MnAlTe4 (P2/m)

The starting structure is a calculated one from the Alexandria database (agm003750745).

How was it computed?
The geometry is from r2SCAN+rVV10 (VASP, 500 eV cutoff) under symmetry constraints. Single-point runs followed with all-electron LDA (VWN) (FLEUR). Values from rev-vdW-DF2 (VASP) follow a separate relaxation.

Computing times, on virtual CPUs of a shared Intel Xeon server
Method | k-points | One run
r2SCAN+rVV10 (VASP) | 6×9×5 | not given
rev-vdW-DF2 (VASP) | 6×9×5 | not given
LDA (VWN) (FLEUR) | 6×9×5 | 8.5 min on 6 CPUs
mBEEF (VASP) | 6×9×5 | not given
HSE06 (VASP) | 3×5×3 | not given
PBEsol+DMFT (w2dynamics) | 10×6×6 | not given
One run is the wall time to compute the 6-atom cell from scratch, at fixed geometry with those k-points, plus any analysis of its bands, orbitals and charges, which differs between methods. DMFT's k-points and times are for primitive cells, which can have fewer atoms, and one run covers its bands and all the iterations of its loop.

r2SCAN+rVV10 tends to overstate a metal's moments. The formation energy's elemental references include antiferromagnetic fcc Mn. The density of states is a broadened average over interpolated bands, and can be 20% or more from the value at the Fermi level itself. Bulk MnAlTe4 was computed with parallel spins. At its relaxed geometry under rev-vdW-DF2, one antiparallel start ends about 40 meV per magnetic atom higher, and no other order was tried. That test may not hold for r2SCAN+rVV10, which finds much larger moments.

What does the calculation predict?
Formation energy (eV/atom): r2SCAN+rVV10 gives −0.354, rev-vdW-DF2 gives −0.236
Spin moment per atom (μB): r2SCAN+rVV10 gives 0.45, rev-vdW-DF2 gives 0.44, LDA (VWN) gives 0.46
Volume per atom (Å³): r2SCAN+rVV10 gives 26.92, rev-vdW-DF2 gives 26.25
Density of states at E_F (states/eV per atom): r2SCAN+rVV10 gives 0.46, rev-vdW-DF2 gives 0.50, LDA (VWN) gives 0.53

It has no band gap in r2SCAN+rVV10, and the states at the Fermi level are mainly Te p. Dynamical mean-field theory (PBEsol+DMFT in w2dynamics; U = 6 eV and J = 0.76 eV on Mn d; a static U of 2 eV on Te p) describes the paramagnet at 600 K. Such results depend on U and J, and some true Mott insulators stay metals. The paramagnet is a metal whose carriers scatter off the localised d electrons of Mn, so no mass enhancement is given. It has unscreened d moments of up to 3.2 μB.

Where are the atoms?
The crystal is monoclinic (P2/m). Its primitive cell in fractional coordinates:
a, b, c = 6.031, 3.904, 6.86 Å; α, β, γ = 90°, 90.53°, 90°
Al 0 0.5 0.5
Mn 0 0 0
Te 0.2576 0 0.6775
Te 0.7424 0 0.3225
Te 0.2503 0.5 0.1634
Te 0.7497 0.5 0.8366